Co5Pd3N2 (I4/mmm)

This crystal was modelled from Ni4N (Pm-3m) by replacing Ni by Co, then replacing 37.5% of the Co by Pd in an ordered pattern.

Method
Structure relaxed by PBE in the program VASP. Relaxed separately: the machine-learned potential PET-OMat-S.

Computing times, on virtual CPUs of a shared server
Method | k-points | One run
PBE (VASP) | 8×8×8 | 2.4 min on 12 CPUs
PET-OMat-S | n/a | under 1 s on 1 CPU
One run is the wall time to compute the 10-atom cell from scratch, at fixed geometry with those k-points, plus any analysis of its bands, orbitals and charges, which differs between methods.

The density of states is a broadened average over interpolated bands, and can be 20% or more from the value at the Fermi level itself. Bulk Co5Pd3N2 was computed with parallel spins. At its relaxed geometry under PBE, one antiparallel start ends about 120 meV per magnetic atom higher, and no other order was tried.

Structure
Tetragonal, I4/mmm (No. 139), with a = 5.382 Å, c = 7.958 Å
N 4e (0, 0, 0.263)
Pd 4c (0, 1/2, 0), 2a (0, 0, 0)
Co 2b (0, 0, 1/2), 8f (1/4, 1/4, 1/4)

Properties
Property | PBE | PET-OMat-S
Formation energy (eV/atom) | 0.073 | 0.047
Spin moment per atom (μB) | 0.92 | n/a
Volume per atom (Å³) | 11.52 | 11.54
Bulk modulus (GPa) | n/a | 187
Density of states within 0.4 eV of E_F (states/eV per atom) | 1.17 | n/a

It has no band gap in PBE, and the states at the Fermi level are mainly Co d and Pd d.

Stability
At 0 K, PET-OMat-S finds it unstable, with imaginary vibration at the zone centre (down to 32i cm⁻¹). In PBE it is unstable against its elements.